Computed properties of CaMgAl2O5 (Cm)

This crystal was modelled from Ca2Al2O5 (Ima2) by replacing 50% of the Ca by Sr in an ordered pattern, then replacing Sr by Mg.

Method
The geometry is from PBEsol (VASP, 520 eV cutoff) under symmetry constraints. Single-point runs followed with the hybrid HSE06 (VASP). Values from the machine-learned potential MACE-MPA-0 follow a separate relaxation.

Computing times, on virtual CPUs of a shared AMD EPYC server
Method | k-points | One run
PBEsol (VASP) | 4×4×4 | 5.2 min on 1 CPU
r2SCAN (VASP) | 4×4×4 | 8.5 min on 1 CPU
HSE06 (VASP) | 2×2×2 | 5.6 min on 4 CPUs
sX-LDA (VASP) | 2×2×2 | 9.9 min on 4 CPUs
MACE-MPA-0 | n/a | under 1 s on 1 CPU
One run is the wall time to compute the 18-atom cell from scratch, at fixed geometry with those k-points, plus any analysis of its bands, orbitals and charges, which differs between methods.

Optical values are for the mean permittivity over polarisations, from direct transitions, broadened by 0.1 eV or more, and lack excitons, local fields and phonons. They have a k-mesh of their own (6×6×6), which can leave them a few per cent off. For HSE06 they come from the transitions of PBEsol, all moved by the difference between the direct gaps, which can jump by a few tenths of an eV where that gap changes its k-point or its bands. The onset of absorption is not the band gap. In tests on known crystals, it was typically 23% too low in PBEsol and 8% too low in r2SCAN, but 9% too high with the hybrid HSE06. In tests on transparent crystals, the index at 589 nm was typically 11% too high in PBEsol and 6% too high in r2SCAN, and 3 or 4% off with the hybrid HSE06.

Structure
The crystal is monoclinic (Cm). Its primitive cell in fractional coordinates:
a, b, c = 5.217, 5.321, 7.822 Å; α, β, γ = 70.25°, 70.66°, 90.39°
O 0.6287 0.8841 0.5
O 0.1453 0.1238 0.5
O 0.2432 0.7841 0.9541
O 0.2194 0.242 0.0297
O 0.6973 0.2382 0.0459
O 0.7491 0.7718 0.9703
O 0.5923 0.2087 0.7161
O 0.3236 0.7622 0.2835
O 0.8084 0.4248 0.2839
O 0.1071 0.5457 0.7165
Al 0.4855 0.9994 0.0012
Al 0.9867 0.5006 0.9988
Al 0.2909 0.8135 0.5
Al 0.7989 0.1794 0.5
Mg 0.1658 0.1494 0.7712
Mg 0.437 0.4206 0.2288
Ca 0.8909 0.8717 0.2081
Ca 0.599 0.5798 0.7919

Properties
Band gap (eV): PBEsol gives 3.15, HSE06 gives 4.85
Formation energy (eV/atom): PBEsol gives −2.990, MACE-MPA-0 gives −3.027
Volume per atom (Å³): PBEsol gives 10.62, MACE-MPA-0 gives 10.96
Onset of strong absorption (10 per μm), in eV: PBEsol gives 5.48, HSE06 gives 6.78
Reflectance at 589 nm (%): PBEsol gives 9.4, HSE06 gives 7.7
Refractive index at 589 nm: PBEsol gives 1.88, HSE06 gives 1.77

In PBEsol the gap is direct; the valence edge is mainly O p.